Relaxed structures: ScBi3S6

Films of ScBi3S6 were cut with (001) or (010) faces. Each has the bulk's composition, and bare surfaces. Indices refer to the conventional cell of the ordered crystal (P21/m). The in-plane lattice was held at the bulk's, and all atoms relaxed.

The (001) surface of ScBi3S6 (P21/m), 11.0 Å film, relaxed in PBEsol:
20
Lattice="11.1793 0 0 0 3.84 0 0 0 22.1363" pbc="T T F"
S 10.033 0.96 6.439
Bi 6.931 0.96 6.52
S 4.468 0.96 7.155
Bi 0.355 2.88 7.362
S 7.111 2.88 8.207
S 2.329 0.96 8.811
Sc 4.269 2.88 9.035
S 10.503 2.88 9.738
S 5.416 0.96 10.596
Bi 0.895 0.96 10.944
Bi 7.52 2.88 11.192
S 2.999 2.88 11.54
S 9.091 0.96 12.398
Sc 4.146 0.96 13.101
S 6.086 2.88 13.325
S 1.304 0.96 13.929
Bi 8.06 0.96 14.774
S 3.947 2.88 14.981
Bi 1.484 2.88 15.617
S 9.562 2.88 15.697

The (010) surface of ScBi3S6 (P21/m), 7.7 Å film, relaxed in PBEsol:
40
Lattice="11.3329 0.0008 0 -2.7283 10.8413 0 0 0 18.7598" pbc="T T F"
S 4.152 10.668 5.99
S 4.151 6.488 6.242
S 7.54 3.807 6.256
Bi -0.553 6.637 6.453
Bi 7.235 10.09 6.533
S 3.381 2.688 6.644
S -1.526 9.579 6.575
S 0.356 4.15 6.807
Sc 6.35 5.768 7.221
Bi 5.786 1.875 7.459
Sc 2.834 5.054 7.744
Bi 3.724 8.871 7.751
Bi 1.894 0.808 8.126
Bi 9.409 3.697 8.218
S 8.841 6.35 8.154
S 1.156 7.139 8.212
S 6.334 8.236 8.184
S 10.122 0.914 8.406
S 5.157 4.412 8.823
S 4.264 0.013 8.868
S 3.448 6.43 9.937
S 4.34 10.829 9.892
S -1.518 9.928 10.354
S 7.449 3.703 10.547
Bi -0.805 7.145 10.541
S 2.271 2.607 10.575
S -0.236 4.492 10.605
Bi 6.711 10.034 10.633
Bi 4.88 1.971 11.009
Sc 5.771 5.788 11.016
Bi 2.819 8.967 11.3
Sc 2.255 5.074 11.539
S 8.249 6.692 11.952
S 5.224 8.154 12.116
Bi 1.369 0.753 12.227
S 10.13 1.263 12.185
Bi 9.157 4.205 12.307
S 4.454 4.354 12.517
S 1.065 7.035 12.504
S 4.452 0.174 12.77
